Relaxed structures: SnSiGe2

The amount of As in strained SnSiGe2 was varied, by putting it in place of one Ge atom (next to 1 Ge and 3 Sn) in cells of 36, 16 and 8 atoms. In each cell the atoms and the lattice normal to the strained plane relaxed.

As substituting for Ge (next to 1 Ge and 3 Sn) in SnSiGe2 (P3m1), under +2% of biaxial strain in the (0001) plane, 5.56% As, relaxed in LDA:
{"group": "R3m", "cell": {"a": 12.437, "c": 20.104}, "sites": [["As", "3a", 0, 0, 0.0311], ["Ge", "3a", 0, 0, 0.2407], ["Ge", "3a", 0, 0, 0.3625], ["Ge", "3a", 0, 0, 0.5745], ["Ge", "3a", 0, 0, 0.6965], ["Ge", "3a", 0, 0, 0.9068], ["Ge", "18c", 0.0001, 0.3312, 0.6961], ["Ge", "18c", 0.0008, 0.3341, 0.2409], ["Si", "9b", 0.1097, 0.5548, 0.541], ["Si", "9b", 0.1108, 0.2216, 0.5395], ["Si", "9b", 0.111, 0.222, 0.2069], ["Sn", "9b", 0.1054, 0.5527, 0.7448], ["Sn", "9b", 0.1104, 0.2208, 0.7455], ["Sn", "9b", 0.1107, 0.2213, 0.4109]]}

As substituting for Ge (next to 1 Ge and 3 Sn) in SnSiGe2 (P3m1), under +2% of biaxial strain in the (0001) plane, 12.5% As, relaxed in LDA:
16
Lattice="-2.0743 3.5894 -6.6666 2.0714 -3.5911 -6.6666 -8.2913 0 -0.0017" pbc="T T T"
Si -8.288 0.002 -13.082
Si -4.152 -0.003 -13.051
Sn -4.141 -0.078 -10.463
Sn -0.012 -0.007 -10.498
Ge -6.254 -1.169 -9.466
Ge -2.043 -1.18 -9.448
Ge -6.227 -1.188 -7.022
Ge -2.067 -1.193 -7.004
Ge -8.288 2.382 -7.022
Ge -4.148 2.392 -7.02
Si -4.15 -0.004 -6.384
Si -8.292 0 -6.343
Sn -8.231 0.035 -3.762
Sn -4.209 0.044 -3.796
As -2.081 -1.201 -2.855
Ge -6.211 -1.241 -2.799

As substituting for Ge (next to 1 Ge and 3 Sn) in SnSiGe2 (P3m1), under +2% of biaxial strain in the (0001) plane, 25% As, relaxed in LDA:
8
Lattice="2.0728 -3.5902 0 -4.1456 0 0 0 0 -13.3296" pbc="T T T"
Si 0 0 -13.045
Sn 0 0 -10.452
Ge -2.073 -1.197 -9.508
Ge -2.073 -1.197 -7.051
Si 0 0 -6.422
Sn 0 0 -3.831
As -2.073 -1.197 -2.748
Ge -2.073 -1.197 -0.262
